Relaxed structures: BaPd2Ag4

One point defect at a time was put into BaPd2Ag4: Pd vacancy; Ag vacancy; Ba vacancy. The perfect cell has 28 atoms. Its lattice was held, and the atoms relaxed.

A neutral Pd vacancy in BaPd2Ag4 (I4/mmm), 28-atom cell, relaxed in r2SCAN:
{"group": "I-42m", "cell": {"a": 10.047, "c": 11.105}, "sites": [["Ag", "16j", 0.0508, 0.2474, 0.1242], ["Ag", "16j", 0.06, 0.2535, 0.6318], ["Ba", "8i", 0.2444, 0.2444, 0.3785], ["Pd", "2a", 0, 0, 0], ["Pd", "4c", 0, 0.5, 0], ["Pd", "4d", 0, 0.5, 0.25], ["Pd", "4e", 0, 0, 0.2532]]}

A neutral Pd vacancy in BaPd2Ag4 (I4/mmm), 28-atom cell, relaxed in PBEsol:
{"group": "I-42m", "cell": {"a": 9.916, "c": 10.953}, "sites": [["Ag", "16j", 0.0516, 0.2485, 0.125], ["Ag", "16j", 0.0571, 0.2518, 0.6284], ["Ba", "8i", 0.2471, 0.2471, 0.3769], ["Pd", "2a", 0, 0, 0], ["Pd", "4c", 0, 0.5, 0], ["Pd", "4d", 0, 0.5, 0.25], ["Pd", "4e", 0, 0, 0.2536]]}

A neutral Ag vacancy in BaPd2Ag4 (I4/mmm), 28-atom cell, relaxed in r2SCAN:
{"group": "Imm2", "cell": {"a": 10.047, "b": 11.105, "c": 10.047}, "sites": [["Ag", "2a", 0, 0, 0.7171], ["Ag", "2b", 0, 0.5, 0.3048], ["Ag", "2b", 0, 0.5, 0.6776], ["Ag", "4c", 0.1899, 0, 0.4911], ["Ag", "4c", 0.2063, 0.5, 0.4899], ["Ag", "4d", 0, 0.2365, 0.8089], ["Ag", "4d", 0, 0.2719, 0.1915], ["Ag", "8e", 0.1951, 0.2475, 0.9978], ["Ba", "2a", 0, 0, 0.103], ["Ba", "2b", 0, 0.5, 0.985], ["Ba", "4d", 0, 0.2445, 0.4978], ["Pd", "8e", 0.2377, 0.373, 0.7458], ["Pd", "8e", 0.25, 0.3753, 0.244]]}

A neutral Ag vacancy in BaPd2Ag4 (I4/mmm), 28-atom cell, relaxed in PBEsol:
{"group": "Imm2", "cell": {"a": 9.916, "b": 10.953, "c": 9.916}, "sites": [["Ag", "2a", 0, 0, 0.7171], ["Ag", "2b", 0, 0.5, 0.3044], ["Ag", "2b", 0, 0.5, 0.6819], ["Ag", "4c", 0.1901, 0, 0.4915], ["Ag", "4c", 0.2052, 0.5, 0.4915], ["Ag", "4d", 0, 0.2399, 0.807], ["Ag", "4d", 0, 0.2682, 0.1931], ["Ag", "8e", 0.1962, 0.2487, 0.9974], ["Ba", "2a", 0, 0, 0.0918], ["Ba", "2b", 0, 0.5, 0.9888], ["Ba", "4d", 0, 0.2446, 0.498], ["Pd", "8e", 0.2403, 0.3732, 0.7455], ["Pd", "8e", 0.2499, 0.1246, 0.7446]]}

A neutral Ba vacancy in BaPd2Ag4 (I4/mmm), 28-atom cell, relaxed in r2SCAN:
{"group": "I4/mmm", "cell": {"a": 10.047, "c": 11.105}, "sites": [["Ag", "8i", 0, 0.2652, 0], ["Ag", "8j", 0, 0.3179, 0.5], ["Ag", "16n", 0, 0.1932, 0.2459], ["Ba", "2b", 0, 0, 0.5], ["Ba", "4d", 0, 0.5, 0.25], ["Pd", "16m", 0.2463, 0.2463, 0.3749]]}

A neutral Ba vacancy in BaPd2Ag4 (I4/mmm), 28-atom cell, relaxed in PBEsol:
{"group": "I4/mmm", "cell": {"a": 9.916, "c": 10.953}, "sites": [["Ag", "8i", 0, 0.2639, 0], ["Ag", "8j", 0, 0.3181, 0.5], ["Ag", "16n", 0, 0.1944, 0.2473], ["Ba", "2b", 0, 0, 0.5], ["Ba", "4d", 0, 0.5, 0.25], ["Pd", "16m", 0.2469, 0.2469, 0.3749]]}
